Relaxed structures from a DFT study of Ir on Ti's site in TiO2 (I41/amd)

They can include metastable forms and reference structures, such as a clean host or a free molecule. Learned potentials proposed many of the starting structures, and made any amorphous part.

A periodic cell (IrO96Ti47, charge +3, atomic moments summing to 1.8 μB), relaxed in r2SCAN:
144
Lattice="0 -7.5551 9.58 0 7.5551 9.58 -11.3326 -7.5551 0" pbc="T T T"
O -3.756 -2.83 0.789
Ti -7.449 -4.724 1.138
O -5.647 -4.721 1.586
O -1.88 -0.919 1.605
O -7.571 -4.722 3.14
O -11.331 -8.55 3.2
O -3.78 -4.722 3.181
O -3.776 -0.946 3.181
Ti -9.428 -8.501 3.594
Ti -5.637 -4.723 3.606
Ti -1.901 -0.95 3.593
Ti -9.357 -4.722 3.669
O -9.479 -6.605 3.989
O -5.677 -6.608 3.992
O -5.678 -2.836 3.992
O -1.904 -2.838 4.004
O -1.849 0.945 3.99
O -9.431 -8.497 5.582
O -9.419 -4.719 5.575
O -5.667 -4.722 5.571
O -1.872 -4.725 5.587
O -5.666 -0.945 5.572
O -1.901 -0.946 5.583
O -1.915 2.83 5.575
Ti -9.414 -10.397 5.981
Ti -9.432 -6.639 5.998
Ti -5.674 -6.616 5.982
Ti -9.444 -2.811 5.993
Ti -5.684 -2.828 5.981
Ti -1.926 -2.837 5.98
Ti -5.647 0.938 5.981
Ti -1.887 0.919 5.994
O -7.558 -6.606 6.392
O -3.781 -6.614 6.392
O -7.559 -2.837 6.391
O -3.782 -2.832 6.392
O 0.001 -2.792 6.392
O -3.772 0.947 6.391
O 0.001 0.954 6.398
O 0 4.712 6.398
O -9.446 -10.427 7.979
O -9.448 -6.628 7.974
O -5.671 -6.621 7.972
O -1.886 -6.571 7.98
O -1.887 -2.871 7.982
O -9.45 -2.818 7.973
O -5.672 -2.824 7.972
O -5.66 0.935 7.972
O -1.882 0.93 7.973
O -1.884 4.738 7.974
Ti -0.002 -2.748 8.293
Ti -7.545 -10.379 8.377
Ti -11.331 -6.591 8.36
Ti -7.548 -6.614 8.385
Ti -3.787 -6.619 8.377
Ti -7.553 -2.834 8.382
Ti -3.792 -2.822 8.378
Ti -7.54 0.933 8.378
Ti -3.78 0.945 8.382
Ti 0 4.703 8.361
O -11.331 -12.277 8.834
O -7.556 -8.505 8.786
O -3.775 -8.495 8.786
O -7.564 -4.724 8.786
O -3.827 -4.721 8.772
O 0 -0.961 8.827
O -7.557 -0.944 8.786
O -3.775 -0.946 8.786
O -3.768 2.834 8.787
O 0.001 2.833 8.793
O 0.001 6.626 8.827
O -7.577 -10.395 10.369
O -7.574 -6.615 10.369
O -3.755 -6.604 10.369
O -7.575 -2.834 10.369
O -3.755 -2.838 10.368
O -7.574 0.948 10.368
O -3.757 0.944 10.37
O 0.001 0.955 10.38
O 0.001 4.711 10.38
O -11.331 -14.131 10.456
O -11.33 -10.424 10.457
Ti -3.884 -4.72 10.718
Ti -7.55 -8.501 10.773
Ti -3.781 -8.499 10.773
Ti -7.591 -4.725 10.763
Ir 0 -4.722 10.773
Ti -11.329 -1.034 10.834
Ti -7.548 -0.95 10.771
Ti -3.782 -0.939 10.772
Ti -0.001 -0.855 10.834
Ti -3.741 2.836 10.763
Ti 0 2.833 10.8
O -9.48 -12.28 11.092
O -1.851 -4.722 11.088
O -9.45 -8.525 11.185
O -5.665 -8.5 11.172
O -9.451 -4.723 11.191
O -5.684 -4.723 11.166
O -1.881 -0.972 11.185
O -9.449 -0.918 11.184
O -5.665 -0.946 11.173
O -1.88 2.833 11.191
O -3.76 -4.721 12.719
O 0 -4.722 12.712
O -7.554 -8.498 12.761
O -7.551 -4.722 12.761
O -7.554 -0.945 12.76
O -3.776 -0.943 12.76
O 0.001 -0.894 12.78
O 0.001 2.834 12.772
Ti -9.43 -8.493 13.173
Ti -5.665 -8.5 13.169
Ti -9.442 -4.719 13.183
Ti -5.694 -4.721 13.187
Ti -5.665 -0.944 13.169
Ti -1.902 -0.942 13.174
Ti -1.889 2.83 13.183
Ti -1.975 -4.722 13.252
O -9.481 -10.389 13.569
O -9.426 -6.606 13.584
O -5.651 -6.608 13.572
O -9.426 -2.834 13.582
O -5.653 -2.835 13.572
O -1.851 -2.838 13.57
O -1.903 0.945 13.583
O -9.431 -8.498 15.162
O -9.461 -4.719 15.167
O -5.665 -4.722 15.15
O -5.666 -0.945 15.152
O -1.901 -0.947 15.163
Ti -9.405 -6.608 15.559
Ti -5.657 -2.828 15.562
Ti -1.899 -2.805 15.578
Ti -1.916 0.952 15.562
O -7.55 -6.612 15.971
O -7.55 -2.83 15.972
O -3.774 -2.837 15.971
O 0 0.903 15.973
O -9.445 -6.573 17.562
O -5.661 -2.824 17.552
Ti -11.329 -6.696 17.873
Ti -3.783 -2.83 17.965
O -7.505 -4.723 18.352

A periodic cell (IrO96Ti47, atomic moments summing to 1 μB), relaxed in r2SCAN:
144
Lattice="0 -7.5551 9.58 0 7.5551 9.58 -11.3326 -7.5551 0" pbc="T T T"
O -3.777 -2.831 0.782
Ti -7.531 -4.723 1.165
Ti -0.001 -0.952 1.208
O -5.643 -4.719 1.61
O -1.898 -0.955 1.607
O -7.525 -4.723 3.193
O -3.76 -4.722 3.187
O -3.78 -0.938 3.185
O -0.001 -0.945 3.186
Ti -9.44 -8.499 3.587
Ti -9.363 -4.723 3.597
Ti -5.632 -4.721 3.595
Ti -1.893 -0.946 3.588
O -9.446 -6.606 3.988
O -5.654 -6.609 3.996
O -5.655 -2.832 3.997
O -1.886 -2.834 4
O -1.886 0.947 3.989
O -9.447 -8.496 5.577
O -9.441 -4.72 5.572
O -5.663 -4.721 5.581
O -1.889 -4.723 5.583
O -5.669 -0.943 5.579
O -1.891 -0.944 5.578
O -1.897 2.833 5.573
Ti -9.438 -10.384 5.987
Ti -9.448 -6.611 5.982
Ti -5.671 -6.61 5.983
Ti -9.448 -2.828 5.981
Ti -5.67 -2.83 5.983
Ti -1.897 -2.834 5.987
Ti -1.888 0.941 5.981
O -7.56 -6.608 6.386
O -3.782 -6.611 6.386
O -7.559 -2.833 6.386
O -3.781 -2.828 6.387
O -0.001 -2.834 6.398
O -3.776 0.948 6.386
O -0.002 0.948 6.387
O -0.001 4.721 6.387
O -9.44 -10.38 7.971
O -9.448 -6.614 7.967
O -5.67 -6.613 7.967
O -1.895 -6.62 7.97
O -9.447 -2.83 7.968
O -5.67 -2.832 7.969
O -1.894 -2.825 7.972
O -5.664 0.943 7.969
O -1.887 0.942 7.967
O -1.887 4.726 7.967
Ti -7.553 -10.383 8.375
Ti -7.557 -6.612 8.376
Ti -3.781 -6.614 8.375
Ti -7.558 -2.836 8.377
Ti -3.783 -2.824 8.378
Ti -0.001 -2.825 8.365
Ti -7.551 0.936 8.378
Ti -3.776 0.948 8.377
Ti -0.001 0.944 8.378
Ti -0.001 4.725 8.379
O -7.556 -8.496 8.779
O -3.777 -8.502 8.78
O -7.561 -4.724 8.781
O -3.784 -4.719 8.774
O -0.002 -4.721 8.77
O -7.555 -0.951 8.78
O -3.777 -0.937 8.78
O -0.001 -0.949 8.793
O -3.772 2.836 8.781
O 0 2.834 8.779
O -0.001 6.618 8.793
O -7.528 -10.379 10.355
O -7.558 -6.611 10.361
O -3.808 -6.618 10.354
O -0.001 -6.636 10.393
O -7.559 -2.837 10.362
O -3.807 -2.821 10.356
O -0.002 -2.807 10.393
O -7.528 0.934 10.356
O -3.777 0.949 10.362
O -0.001 0.949 10.362
O -0.002 4.719 10.362
Ti -3.802 -4.719 10.746
Ti -7.553 -8.5 10.772
Ti -3.781 -8.497 10.772
Ti -7.564 -4.724 10.77
Ir 0 -4.721 10.816
Ti -7.553 -0.948 10.772
Ti -3.781 -0.94 10.772
Ti -0.001 -0.934 10.788
Ti -3.77 2.837 10.769
Ti -0.001 2.834 10.768
O -9.364 -12.276 11.182
O -9.436 -8.484 11.187
O -5.667 -8.498 11.185
O -9.45 -4.72 11.185
O -5.691 -4.721 11.191
O -1.969 -4.721 11.182
O -9.436 -0.958 11.187
O -5.667 -0.943 11.185
O -1.898 -0.929 11.187
O -1.884 2.835 11.184
O 0 -4.72 12.747
O -7.554 -8.504 12.765
O -7.574 -4.722 12.767
O -3.808 -4.72 12.774
O -7.554 -0.939 12.765
O -3.78 -0.949 12.765
O 0 -0.943 12.766
O 0 2.833 12.763
Ti -9.44 -8.497 13.168
Ti -5.667 -8.498 13.17
Ti -9.454 -4.719 13.175
Ti -5.701 -4.719 13.175
Ti -1.97 -4.72 13.177
Ti -5.667 -0.943 13.169
Ti -1.894 -0.943 13.167
Ti -1.879 2.832 13.175
O -9.444 -10.389 13.57
O -9.445 -6.609 13.581
O -5.676 -6.608 13.577
O -9.445 -2.831 13.579
O -5.677 -2.831 13.576
O -1.886 -2.836 13.568
O -1.886 0.943 13.579
O -9.447 -8.497 15.158
O -9.448 -4.719 15.164
O -5.674 -4.72 15.162
O -5.668 -0.943 15.159
O -1.891 -0.946 15.157
Ti -9.438 -6.608 15.567
Ti -5.665 -6.61 15.563
Ti -5.665 -2.83 15.562
Ti -1.887 -2.831 15.562
Ti -1.897 0.942 15.566
O -7.554 -6.612 15.967
O -7.554 -2.828 15.966
O -3.776 -2.832 15.966
O -0.002 0.949 15.979
O -5.664 -2.831 17.548
O -9.441 -6.619 17.553
Ti 0.001 0.939 17.945
Ti -3.778 -2.831 17.956
O -7.548 -4.723 18.354

A periodic cell (IrO96Ti47, charge +2, atomic moments summing to 2.8 μB), relaxed in r2SCAN:
144
Lattice="0 -7.5551 9.58 0 7.5551 9.58 -11.3326 -7.5551 0" pbc="T T T"
O -3.773 -2.833 0.787
Ti -7.487 -4.724 1.148
O -5.656 -4.722 1.594
O -1.89 -0.945 1.607
O -7.558 -4.723 3.158
O -3.776 -4.723 3.182
O 0.001 -0.973 3.194
O -3.778 -0.943 3.185
Ti -9.43 -8.504 3.593
Ti -9.359 -4.726 3.639
Ti -5.639 -4.723 3.599
Ti -5.666 -0.945 3.59
Ti -1.901 -0.95 3.592
O -9.466 -6.608 3.991
O -5.667 -6.61 3.995
O -5.67 -2.836 3.995
O -1.896 -2.838 4.003
O -1.861 0.944 3.991
O -9.438 -8.498 5.582
O -9.432 -4.722 5.57
O -5.665 -4.723 5.574
O -1.881 -4.725 5.584
O -5.667 -0.945 5.576
O -1.898 -0.946 5.582
O -1.904 2.832 5.571
Ti -9.43 -10.396 5.983
Ti -9.435 -6.631 5.994
Ti -5.667 -6.615 5.984
Ti -9.447 -2.822 5.987
Ti -5.678 -2.831 5.983
Ti -1.915 -2.836 5.981
Ti -5.654 0.94 5.983
Ti -1.885 0.93 5.988
O -7.557 -6.607 6.391
O -3.777 -6.615 6.391
O -7.56 -2.838 6.391
O -3.781 -2.83 6.391
O -0.002 -2.809 6.399
O -3.772 0.947 6.391
O 0 0.95 6.397
O 0 4.715 6.397
O -9.447 -10.417 7.979
O -9.446 -6.619 7.973
O -5.67 -6.619 7.971
O -1.885 -6.585 7.979
O -1.887 -2.86 7.98
O -9.449 -2.831 7.972
O -5.671 -2.829 7.971
O -5.661 0.937 7.971
O -1.883 0.939 7.973
O -1.886 4.726 7.973
Ti -0.005 -2.751 8.328
Ti -7.548 -10.381 8.376
Ti -11.331 -6.593 8.368
Ti -7.55 -6.613 8.384
Ti -3.784 -6.62 8.376
Ti -7.555 -2.836 8.381
Ti -3.789 -2.823 8.378
Ti -7.543 0.933 8.379
Ti -3.778 0.946 8.381
Ti -0.001 4.703 8.369
O -7.561 -8.503 8.784
O -3.769 -8.498 8.783
O -7.563 -4.724 8.786
O -3.804 -4.722 8.778
O 0 -4.723 8.841
O -7.561 -0.947 8.783
O -3.769 -0.944 8.784
O 0 -0.949 8.811
O -3.769 2.834 8.786
O 0.001 2.832 8.792
O 0.001 6.613 8.811
O -11.331 -14.165 10.418
O -7.555 -10.388 10.364
O -7.56 -6.613 10.367
O -3.78 -6.612 10.364
O -7.561 -2.838 10.367
O -3.78 -2.831 10.364
O -0.001 -2.837 10.419
O -7.552 0.94 10.364
O -3.773 0.947 10.368
O 0 0.95 10.376
O -0.001 4.715 10.376
Ti -3.846 -4.722 10.728
Ti -7.55 -8.5 10.774
Ti -3.782 -8.5 10.773
Ti -7.575 -4.726 10.767
Ir 0.001 -4.724 10.774
Ti -7.55 -0.952 10.773
Ti -3.782 -0.939 10.773
Ti 0 -0.887 10.826
Ti -3.757 2.836 10.767
Ti 0 2.832 10.792
Ti 0 6.552 10.826
O -9.447 -12.279 11.132
O -1.885 -4.723 11.131
O -9.442 -8.499 11.188
O -5.666 -8.501 11.18
O -9.449 -4.723 11.188
O -5.677 -4.723 11.174
O -9.442 -0.947 11.188
O -5.666 -0.945 11.18
O -1.89 -0.944 11.188
O -1.883 2.832 11.188
O -3.773 -4.722 12.738
O 0 -4.722 12.708
O -7.553 -8.503 12.765
O -7.555 -4.723 12.762
O -7.553 -0.943 12.764
O -3.778 -0.948 12.765
O 0.001 -0.919 12.774
O 0.001 2.832 12.769
Ti -9.43 -8.495 13.172
Ti -9.444 -4.721 13.18
Ti -5.692 -4.722 13.18
Ti -1.973 -4.721 13.222
Ti -5.666 -0.945 13.171
Ti -1.902 -0.941 13.173
Ti -1.888 2.831 13.18
O -9.467 -10.389 13.571
O -9.434 -6.608 13.583
O -5.66 -6.609 13.575
O -9.435 -2.835 13.581
O -5.663 -2.836 13.575
O -1.864 -2.838 13.571
O -1.894 0.944 13.581
O -9.437 -8.499 15.163
O -9.455 -4.72 15.163
O -5.668 -4.722 15.154
O -5.667 -0.945 15.155
O -1.896 -0.947 15.163
Ti -9.417 -6.611 15.562
Ti -5.665 -2.831 15.564
Ti -1.897 -2.815 15.575
Ti -1.901 0.95 15.564
O -11.331 -6.634 15.98
O -7.552 -6.614 15.971
O -7.555 -2.829 15.971
O -3.776 -2.836 15.971
O -9.444 -6.587 17.561
O -5.662 -2.828 17.551
Ti -11.327 -6.695 17.91
Ti -3.782 -2.832 17.963
O -7.526 -4.723 18.358

A periodic cell (IrO96Ti47, charge +5), relaxed in r2SCAN:
144
Lattice="0 -7.5551 9.58 0 7.5551 9.58 -11.3326 -7.5551 0" pbc="T T T"
O -3.734 -2.828 0.793
Ti -7.385 -4.726 1.151
O -5.622 -4.723 1.586
O -1.867 -0.89 1.6
O -7.557 -4.723 3.147
O -11.33 -8.578 3.198
O -3.77 -4.727 3.182
O -3.77 -0.938 3.18
Ti -9.431 -8.506 3.591
Ti -5.607 -4.727 3.63
Ti -1.897 -0.955 3.593
Ti -5.664 -0.948 3.588
Ti -9.31 -4.727 3.719
O -9.523 -6.601 3.983
O -5.672 -6.613 3.995
O -5.669 -2.838 3.997
O -1.907 -2.841 4.006
O -1.805 0.952 3.984
O -9.42 -8.497 5.579
O -9.377 -4.724 5.594
O -5.657 -4.726 5.577
O -1.861 -4.729 5.588
O -5.664 -0.948 5.572
O -1.91 -0.946 5.582
O -1.95 2.829 5.595
Ti -9.396 -10.397 5.974
Ti -9.431 -6.649 6.012
Ti -5.679 -6.627 5.984
Ti -9.431 -2.798 6.006
Ti -5.681 -2.825 5.983
Ti -1.932 -2.849 5.972
Ti -5.649 0.927 5.982
Ti -1.898 0.901 6.008
O -11.331 -10.312 6.375
O -7.554 -6.618 6.394
O -3.778 -6.621 6.401
O -11.33 -2.859 6.398
O -7.554 -2.834 6.393
O -3.777 -2.832 6.402
O -3.775 0.941 6.392
O 0.001 0.963 6.398
O -9.453 -10.472 7.987
O -9.449 -6.633 7.974
O -5.67 -6.628 7.98
O -1.877 -6.535 7.987
O -1.875 -2.918 7.991
O -9.447 -2.816 7.974
O -5.67 -2.821 7.98
O -5.66 0.926 7.979
O -1.882 0.92 7.974
O -1.88 4.743 7.973
Ti 0 -2.713 8.25
Ti -11.33 -2.866 8.345
Ti 0 0.973 8.345
Ti -7.535 -10.389 8.384
Ti -7.546 -6.622 8.388
Ti -3.795 -6.613 8.384
Ti -7.548 -2.829 8.388
Ti -3.797 -2.831 8.383
Ti -7.533 0.939 8.382
Ti -3.784 0.937 8.387
O -11.33 -8.512 8.829
O -7.562 -8.514 8.792
O -3.769 -8.489 8.792
O -7.566 -4.726 8.787
O -3.853 -4.723 8.784
O -3.768 -0.956 8.791
O -11.329 -0.936 8.828
O -7.565 -0.936 8.789
O -3.764 2.832 8.788
O 0 2.831 8.8
O -11.331 -12.279 8.864
O -11.319 -10.474 10.431
O -7.604 -10.411 10.382
O -7.592 -6.621 10.373
O -3.725 -6.593 10.383
O -0.008 -6.532 10.43
O -11.329 -2.852 10.382
O -3.73 -2.854 10.382
O -7.592 -2.829 10.373
O -3.734 0.936 10.373
O -7.597 0.96 10.381
O 0.001 0.959 10.383
Ti -3.944 -4.722 10.73
Ti -3.713 2.832 10.75
Ir -11.33 -12.281 10.778
Ti -7.549 -8.506 10.774
Ti -3.779 -8.499 10.775
Ti -11.331 -8.37 10.834
Ti -11.329 -4.724 10.81
Ti -7.614 -4.727 10.75
Ti -11.329 -1.077 10.836
Ti -7.548 -0.947 10.772
Ti -3.779 -0.945 10.772
O -9.525 -12.293 11.122
O -1.802 -4.715 11.124
O -9.461 -8.559 11.18
O -5.664 -8.504 11.167
O -9.457 -4.725 11.193
O -5.706 -4.726 11.166
O -1.867 -1.009 11.178
O -9.461 -0.883 11.177
O -5.664 -0.946 11.165
O -1.871 2.831 11.194
O -11.33 -12.28 12.691
O -3.772 -4.726 12.728
O -7.558 -8.509 12.76
O -11.33 -8.427 12.777
O -11.331 -4.724 12.773
O -7.56 -4.723 12.759
O -3.771 -0.956 12.758
O -7.557 -0.942 12.757
Ti -9.433 -8.494 13.173
Ti -9.443 -4.72 13.187
Ti -5.722 -4.723 13.21
Ti -5.664 -0.948 13.168
Ti -1.898 -0.944 13.171
Ti -1.886 2.826 13.187
Ti -2.02 -4.723 13.301
O -9.523 -10.402 13.564
O -9.422 -6.609 13.585
O -5.66 -6.612 13.575
O -9.421 -2.834 13.582
O -5.657 -2.838 13.575
O -1.804 -2.849 13.562
O -1.906 0.939 13.583
O -9.421 -8.505 15.162
O -9.47 -4.722 15.167
O -5.677 -4.725 15.156
O -1.911 -0.954 15.159
O -5.664 -0.948 15.15
Ti -9.398 -6.603 15.552
Ti -5.649 -2.825 15.564
Ti -1.898 -2.8 15.592
Ti -1.933 0.946 15.554
O -11.331 -6.694 15.955
O -7.553 -6.62 15.981
O -7.551 -2.829 15.98
O -3.775 -2.836 15.973
O -9.454 -6.526 17.571
O -5.659 -2.819 17.559
Ti -11.328 -6.736 17.83
Ti -3.785 -2.826 17.968
O -7.475 -4.724 18.363

A periodic cell (IrO96Ti47, charge +4, atomic moments summing to 0.9 μB), relaxed in r2SCAN:
144
Lattice="0 -7.5551 9.58 0 7.5551 9.58 -11.3326 -7.5551 0" pbc="T T T"
O -3.744 -2.826 0.792
Ti -7.428 -4.725 1.139
O -5.634 -4.721 1.589
O -1.871 -0.891 1.601
O -11.331 -8.555 3.199
O -7.534 -4.723 3.162
O -3.765 -4.722 3.181
O -3.772 -0.936 3.181
Ti -9.433 -8.503 3.596
Ti -5.605 -4.724 3.619
Ti -5.666 -0.945 3.59
Ti -1.896 -0.945 3.592
Ti -9.286 -4.727 3.694
O -9.505 -6.598 3.99
O -5.664 -6.611 3.996
O -5.664 -2.835 3.997
O -1.901 -2.833 4.004
O -1.826 0.957 3.991
O -9.428 -8.497 5.579
O -9.39 -4.723 5.597
O -5.66 -4.724 5.577
O -1.871 -4.723 5.587
O -5.666 -0.946 5.574
O -1.905 -0.941 5.582
O -1.944 2.833 5.598
Ti -9.4 -10.401 5.977
Ti -9.434 -6.642 6.007
Ti -5.68 -6.62 5.984
Ti -9.437 -2.813 6.002
Ti -5.685 -2.826 5.982
Ti -1.939 -2.832 5.973
Ti -5.646 0.934 5.981
Ti -1.895 0.921 6.002
O -7.558 -6.614 6.395
O -3.781 -6.62 6.397
O -7.558 -2.833 6.394
O -3.782 -2.827 6.396
O 0 -2.778 6.387
O -3.774 0.942 6.393
O 0 0.959 6.402
O 0 4.705 6.402
O -9.448 -10.454 7.984
O -9.452 -6.641 7.978
O -5.672 -6.622 7.977
O -1.884 -6.547 7.984
O -1.884 -2.895 7.986
O -9.451 -2.809 7.977
O -5.673 -2.824 7.977
O -5.66 0.934 7.976
O -1.881 0.919 7.977
O -1.88 4.751 7.978
Ti -0.002 -2.756 8.259
Ti -7.54 -10.382 8.382
Ti -7.547 -6.618 8.388
Ti -3.792 -6.618 8.382
Ti -7.55 -2.832 8.388
Ti -3.796 -2.823 8.382
Ti -7.536 0.933 8.382
Ti -3.783 0.942 8.388
Ti -0.001 0.962 8.35
Ti 0 4.704 8.35
O -7.561 -8.509 8.79
O -3.771 -8.491 8.79
O -7.571 -4.725 8.786
O -3.839 -4.721 8.78
O -0.001 -0.981 8.845
O -7.561 -0.94 8.787
O -3.772 -0.95 8.788
O -3.762 2.835 8.786
O 0 2.833 8.796
O 0.001 6.646 8.845
O 0 -4.722 8.874
O -7.58 -10.4 10.375
O -7.587 -6.619 10.372
O -3.753 -6.6 10.375
O -11.33 -2.846 10.384
O -7.588 -2.831 10.371
O -3.754 -2.842 10.373
O -3.744 0.941 10.371
O -7.575 0.951 10.372
O -0.002 0.956 10.384
O -11.329 -10.495 10.487
O -0.001 -6.506 10.486
Ti -3.904 -4.721 10.719
Ti -7.55 -8.505 10.776
Ti -3.781 -8.496 10.776
Ti -7.598 -4.728 10.755
Ti -11.328 -1.069 10.828
Ti -7.549 -0.948 10.773
Ti -3.782 -0.943 10.773
Ti -0.003 -0.821 10.828
Ti -3.734 2.837 10.755
Ti 0 2.832 10.802
Ir 0.001 -4.723 10.856
O -9.463 -12.282 11.157
O -9.46 -8.554 11.181
O -5.666 -8.501 11.172
O -9.458 -4.725 11.19
O -5.698 -4.723 11.168
O -1.868 -4.721 11.156
O -1.873 -1.001 11.178
O -9.459 -0.89 11.178
O -5.665 -0.946 11.172
O -1.874 2.834 11.19
O -3.798 -4.722 12.742
O 0 -4.722 12.726
O -7.559 -8.509 12.761
O -7.567 -4.724 12.761
O -3.772 -0.953 12.759
O -7.559 -0.938 12.759
O -0.001 -0.89 12.778
O 0.001 2.833 12.77
Ti -9.436 -8.5 13.171
Ti -9.448 -4.722 13.185
Ti -5.727 -4.721 13.199
Ti -5.666 -0.945 13.169
Ti -1.898 -0.942 13.176
Ti -1.884 2.832 13.185
Ti -2.046 -4.718 13.276
O -9.505 -10.403 13.571
O -9.429 -6.613 13.583
O -5.667 -6.61 13.577
O -9.43 -2.834 13.581
O -5.667 -2.834 13.576
O -1.826 -2.847 13.57
O -1.9 0.943 13.582
O -9.429 -8.504 15.161
O -9.463 -4.723 15.166
O -5.674 -4.722 15.157
O -5.667 -0.945 15.153
O -1.904 -0.949 15.159
Ti -9.392 -6.615 15.554
Ti -5.652 -2.826 15.564
Ti -1.898 -2.804 15.587
Ti -1.932 0.954 15.557
O -7.55 -6.619 15.976
O -7.552 -2.827 15.976
O -3.775 -2.831 15.974
O -0.001 0.888 15.968
O -9.448 -6.55 17.566
O -5.66 -2.823 17.557
Ti -11.33 -6.688 17.84
Ti -3.786 -2.826 17.968
O -7.494 -4.724 18.36

A periodic cell (IrO48Ti23, charge +5), relaxed in HSE06:
72
Lattice="0 0 9.58 -7.5551 7.5551 0 -9.4438 -1.8888 4.79" pbc="T T T"
Ti -3.992 2.861 1.148
Ti -7.527 6.399 1.251
O -5.724 2.839 1.597
O -9.414 6.668 1.612
O -3.761 2.839 3.116
O -7.582 2.745 3.18
O -7.549 6.513 3.181
O -11.3 6.601 3.171
Ti -9.49 2.983 3.478
Ti -9.428 6.671 3.547
Ti -5.623 -0.962 3.598
Ti -5.732 2.813 3.639
O -5.573 0.94 4.003
O -1.791 0.972 4.002
O -13.214 4.72 4.013
O -5.653 4.689 4.015
O -9.44 0.947 4.105
O -9.45 4.708 4.068
O -5.684 -0.933 5.578
O -9.458 -0.809 5.622
O -9.425 2.699 5.624
O -13.214 2.825 5.578
O -5.737 2.802 5.575
O -9.465 6.67 5.585
Ti -5.455 0.917 5.936
Ir -9.444 0.944 5.984
Ti -1.826 1.009 5.99
Ti -13.221 4.721 5.988
Ti -5.686 4.698 5.987
Ti -9.472 4.937 6.04
O -7.696 0.916 6.347
O -11.193 0.967 6.347
O -3.725 0.961 6.385
O -15.122 4.749 6.398
O -11.324 4.703 6.397
O -7.587 4.689 6.403
O -9.446 0.94 7.869
O -5.679 0.928 7.907
O -1.859 1.006 7.969
O -13.22 4.715 7.958
O -5.694 4.718 7.963
O -9.448 4.8 7.971
Ti -7.57 4.66 8.34
Ti -3.714 0.963 8.426
Ti -15.093 4.676 8.378
Ti -11.35 4.764 8.38
Ti -7.409 0.893 8.495
Ti -11.48 0.991 8.499
O -7.585 -0.96 8.796
O -11.294 2.843 8.8
O -7.628 2.802 8.793
O -3.852 2.836 8.794
O -11.333 6.639 8.803
O -7.539 6.621 8.856
O -7.524 0.92 10.362
O -11.378 0.969 10.364
O -3.733 0.977 10.364
O -15.111 4.702 10.363
O -11.345 4.745 10.363
O -7.556 4.667 10.378
Ti -7.47 -1.033 10.778
Ti -7.617 2.769 10.776
Ti -11.416 2.92 10.777
Ti -11.311 6.633 10.775
O -9.42 -0.985 11.194
O -5.647 -0.942 11.195
O -13.244 2.843 11.195
O -9.469 2.887 11.192
O -7.543 -0.913 12.762
O -11.34 2.794 12.761
Ti -9.396 -1.095 13.061
Ti -13.262 2.851 13.176

A periodic cell (IrO48Ti23, charge +4, net moment 1 μB), relaxed in HSE06:
72
Lattice="0 0 9.58 -7.5551 7.5551 0 -9.4438 -1.8888 4.79" pbc="T T T"
Ti -3.891 2.854 1.134
Ti -7.534 6.4 1.246
O -5.693 2.831 1.601
O -9.423 6.658 1.612
O -7.577 2.737 3.186
O -3.795 2.842 3.154
O -7.557 6.539 3.184
O -11.309 6.595 3.164
Ti -9.483 2.97 3.469
Ti -5.63 -0.963 3.592
Ti -5.727 2.831 3.622
Ti -9.438 6.679 3.55
O -5.603 0.938 4.006
O -1.842 0.961 4.004
O -13.213 4.721 3.997
O -5.671 4.707 4.005
O -9.443 0.946 4.085
O -9.446 4.694 4.079
O -5.658 -0.949 5.562
O -13.239 2.837 5.563
O -5.697 2.824 5.564
O -9.461 6.661 5.591
O -9.45 -0.78 5.693
O -9.433 2.671 5.694
Ti -5.556 0.922 5.923
Ti -1.882 1.029 5.986
Ti -13.221 4.721 5.982
Ti -5.676 4.706 5.977
Ti -9.464 4.934 6.036
Ir -9.443 0.946 6.079
O -7.563 0.927 6.387
O -11.323 0.958 6.382
O -3.754 0.955 6.39
O -11.321 4.694 6.394
O -7.577 4.692 6.405
O -15.123 4.757 6.396
O -9.448 0.941 7.901
O -5.648 0.927 7.948
O -13.22 4.715 7.95
O -1.865 1.024 7.974
O -5.686 4.728 7.957
O -9.44 4.779 7.973
Ti -7.56 4.654 8.342
Ti -7.389 0.9 8.429
Ti -3.72 0.947 8.408
Ti -11.501 0.987 8.433
Ti -15.098 4.698 8.372
Ti -11.347 4.745 8.373
O -7.564 -0.956 8.793
O -11.312 2.84 8.795
O -7.582 2.813 8.796
O -3.825 2.837 8.794
O -11.315 6.622 8.792
O -7.545 6.636 8.868
O -7.552 0.922 10.351
O -11.355 0.967 10.353
O -3.762 0.954 10.351
O -15.114 4.711 10.357
O -11.343 4.735 10.356
O -7.552 4.674 10.384
Ti -7.487 -1.011 10.765
Ti -7.56 2.746 10.773
Ti -11.398 2.898 10.764
Ti -11.319 6.626 10.764
O -9.436 -0.992 11.197
O -5.656 -0.948 11.188
O -13.233 2.848 11.189
O -9.454 2.893 11.196
O -7.549 -0.904 12.763
O -11.334 2.783 12.761
Ti -9.403 -1.081 13.05
Ti -13.256 2.851 13.17
